Computed properties of CrMoIr8 (P4/m)

CrMoIr8 was modelled from MoNi4 (I4/m) by replacing 50% of the Mo by Cr in an ordered pattern, then replacing Ni by Ir.

The geometry is from r2SCAN (500 eV cutoff) under symmetry constraints. Values from PBEsol and the machine-learned potential PET-OMat-S follow a separate relaxation.

Computing times, on virtual CPUs of a shared AMD EPYC server
Method | k-points | One run
r2SCAN | 8×5×5 | 2 min on 1 CPU
PBEsol | 8×5×5 | 66 s on 1 CPU
r2SCAN+rVV10 | 8×5×5 | 54 s on 1 CPU
PET-OMat-S | n/a | under 1 s on 1 CPU
PBEsol+DMFT (w2dynamics) | 10×6×6 | not given
One run is the wall time to compute the 10-atom cell from scratch, at fixed geometry with those k-points, plus any analysis of its bands, orbitals and charges, which differs between methods. DMFT's k-points and times are for primitive cells, which can have fewer atoms, and one run covers its bands and all the iterations of its loop.

r2SCAN tends to overstate a metal's moments. The density of states is a broadened average over interpolated bands, and can be 20% or more from the value at the Fermi level itself. Bulk CrMoIr8 was computed with parallel spins. At its relaxed geometry under PBEsol, the lower of two antiparallel starts ends within 15 meV per magnetic atom, so the true order is left open. That test may not hold for r2SCAN, which finds much larger moments.

data_CrMoIr8
_symmetry_space_group_name_H-M 'P4/m'
_symmetry_Int_Tables_number 83
_cell_length_a 6.064
_cell_length_b 6.064
_cell_length_c 3.856
_cell_angle_alpha 90
_cell_angle_beta 90
_cell_angle_gamma 90
loop_
_atom_site_label
_atom_site_fract_x
_atom_site_fract_y
_atom_site_fract_z
Ir1 0.3992 0.2009 0
Ir2 0.1034 0.299 0.5
Cr1 0 0 0
Mo1 0.5 0.5 0.5

Property | Method and value
Formation energy (eV/atom) | r2SCAN gives −0.161, PBEsol gives −0.149, PET-OMat-S gives −0.160
Spin moment per atom (μB) | r2SCAN gives 0.21, PBEsol gives 0.07
Volume per atom (Å³) | r2SCAN gives 14.18, PBEsol gives 13.89, PET-OMat-S gives 14.32
Bulk modulus (GPa) | PBEsol gives 337, PET-OMat-S gives 320
Density of states at E_F (states/eV per atom) | r2SCAN gives 0.78, PBEsol gives 0.91

It has no band gap in r2SCAN, and the states at the Fermi level are mainly Ir d. Dynamical mean-field theory (PBEsol+DMFT in w2dynamics; U = 4.5 eV and J = 0.7 eV on Cr d; U = 3.2 eV and J = 0.53 eV on Mo d) describes the paramagnet at 600 K. Such results depend on U and J. The paramagnet is a metal whose quasiparticles are damped, so its mass enhancement is rough. It has a mass enhancement of 1.5 and unscreened d moments of up to 1.4 μB.

At 0 K, r2SCAN finds no imaginary vibration at the zone centre.